Computed properties of Au2SbSe (R-3m)

The starting structure is a calculated one from the Alexandria database (agm003171490).

How was it computed?
The geometry is from r2SCAN (our DFT code, 500 eV cutoff) under symmetry constraints. Single-point runs followed with RPA@r2SCAN (VASP). Values from the hybrid HSE06 (our DFT code) and PBEsol (our DFT code) follow a separate relaxation.

Computing times, on virtual CPUs of a shared AMD EPYC server
Method | k-points | One run
r2SCAN (our DFT code) | 11×11×11 | 57 s on 1 CPU
r2SCAN (VASP) | 11×11×11 | not given
PBEsol (our DFT code) | 11×11×11 | 38 s on 1 CPU
r2SCAN+SOC (our DFT code) | 11×11×11 | 61 s on 2 CPUs
MS-B86bl (VASP) | 11×11×11 | not given
HSE06 (our DFT code) | 9×9×9 | 33 s on 8 CPUs
HSE12s (our DFT code) | 9×9×9 | 34 s on 8 CPUs
RPA@r2SCAN (VASP) | n/a | not given
One run is the wall time to compute the 4-atom cell from scratch, at fixed geometry with those k-points, plus any analysis of its bands, orbitals and charges, which differs between methods. The RPA's time for a cell covers about twenty starts of its program, on the primitive cell and several k-meshes, which count as one run.

A machine-learned potential finds that this structure, once disturbed, distorts and gains at least 83 meV per atom. The RPA's numerical error is about 5 meV per atom in a crystal with a clear gap and 15 in one without, or at times three times that, so it doesn't resolve smaller differences. The Fermi velocity is from interpolated bands, which at times puts it 10 to 20% too low. HSE06 tends to make a metal's bands too wide and its moments too large, so a GGA is often nearer to measurement. The density of states is a broadened average over interpolated bands, and can be 20% or more from the value at the Fermi level itself.

Where are the atoms?
The crystal is trigonal (R-3m). Its primitive cell in extended XYZ format, in Å:
4
Lattice="-3.9181 0 0 1.959 -3.3931 0 1.959 1.131 6.5396" pbc="T T T"
Se 1.959 -1.131 3.27
Sb 0 0 0
Au 0 0 4.876
Au 0 -2.262 1.664

What is known of its stability?
At 0 K, PBEsol finds no imaginary vibration at the zone centre, though the machine-learned potential PET-MAD-S 1.6 finds it unstable, with imaginary vibration at the zone centre (down to 57i cm⁻¹).

What does the calculation predict?
Property | r2SCAN | HSE06 | PBEsol | RPA@r2SCAN
Formation energy (eV/atom) | −0.024 | 0.039 | −0.030 | 0.047
Volume per atom (Å³) | 21.74 | 21.62 | 21.17 | n/a
Density of states at E_F (states/eV per atom) | 0.39 | 0.35 | 0.43 | n/a
Highest phonon at Γ (cm⁻¹) | n/a | n/a | 152 | n/a
Mean Fermi velocity (10⁵ m/s) | 8.6 | 8.8 | 8.5 | n/a

It has no band gap in r2SCAN. It has none in HSE06 or HSE12s either.